Relaxed structures: WTi5C6

Films of WTi5C6 with (100) faces were cut to different thicknesses. Each has the bulk's composition, and bare surfaces. The in-plane lattice was held at the bulk's, and all atoms relaxed.

WTi5C6 (C2/m), relaxed in LDA:
{"group": "C2/m", "cell": {"a": 13.124, "b": 3.019, "c": 6.042, "beta": 103.31}, "sites": [["C", "4i", 0.0001, 0.5, 0.2499], ["C", "4i", 0.1661, 0, 0.5832], ["C", "4i", 0.1667, 0, 0.0835], ["Ti", "2a", 0, 0, 0], ["Ti", "4i", 0.1672, 0.5, 0.8351], ["Ti", "4i", 0.168, 0.5, 0.3326], ["W", "2c", 0, 0, 0.5]]}

The (100) surface of WTi5C6 (C2/m), 6.4 Å film, relaxed in LDA:
12
Lattice="3.0187 0 0 0 6.042 0 0 0 17.2921" pbc="T T F"
C 1.509 1.511 6.48
C 1.509 4.532 6.493
Ti 0 0.009 6.596
Ti 0 3.012 6.596
C 0 0.006 8.646
Ti 1.509 1.511 8.646
C 0 3.015 8.646
W 1.509 4.532 8.646
Ti 0 0.009 10.696
Ti 0 3.012 10.696
C 1.509 1.511 10.812
C 1.509 4.532 10.799

The (100) surface of WTi5C6 (C2/m), 12.8 Å film, relaxed in LDA:
24
Lattice="3.0187 0 0 0 6.042 0 0 0 23.6777" pbc="T T F"
C 1.509 1.511 6.493
C 1.509 4.532 6.516
Ti 0 0.011 6.598
Ti 0 3.01 6.598
C 0 0.003 8.636
C 0 3.017 8.635
Ti 1.509 1.509 8.681
W 1.509 4.533 8.685
Ti 0 0.009 10.796
C 1.509 1.512 10.768
Ti 0 3.012 10.786
C 1.509 4.53 10.765
C 0 0.002 12.912
Ti 1.509 1.52 12.892
C 0 3.02 12.91
Ti 1.509 4.523 12.882
C 1.509 1.514 15.043
Ti 0 3.023 14.996
C 1.509 4.528 15.041
W 0 6.04 14.993
Ti 1.509 1.522 17.08
Ti 1.509 4.52 17.08
C 0 0 17.162
C 0 3.021 17.185

The (100) surface of WTi5C6 (C2/m), 19.2 Å film, relaxed in LDA:
36
Lattice="3.0187 0 0 0 6.042 0 0 0 30.0633" pbc="T T F"
C 1.509 1.511 6.484
C 1.509 4.532 6.504
Ti 0 0.011 6.595
Ti 0 3.011 6.595
C 0 0.005 8.634
C 0 3.016 8.632
Ti 1.509 1.509 8.67
W 1.509 4.533 8.67
Ti 0 0.009 10.785
C 1.509 1.511 10.773
Ti 0 3.013 10.776
C 1.509 4.531 10.769
C 0 0.002 12.917
Ti 1.509 1.521 12.886
C 0 3.021 12.909
Ti 1.509 4.523 12.877
W 0 0 15.032
C 1.509 1.51 15.033
Ti 0 3.021 15.032
C 1.509 4.532 15.03
C 0 6.041 17.146
Ti 1.509 1.519 17.186
C 0 3.021 17.154
Ti 1.509 4.521 17.177
C 1.509 1.511 19.295
Ti 0 3.029 19.287
C 1.509 4.531 19.29
Ti 0 6.034 19.278
W 1.509 1.509 21.393
C 0 3.026 21.431
Ti 1.509 4.533 21.393
C 0 6.038 21.429
Ti 0 3.031 23.468
Ti 0 6.031 23.468
C 1.509 1.51 23.559
C 1.509 4.531 23.579
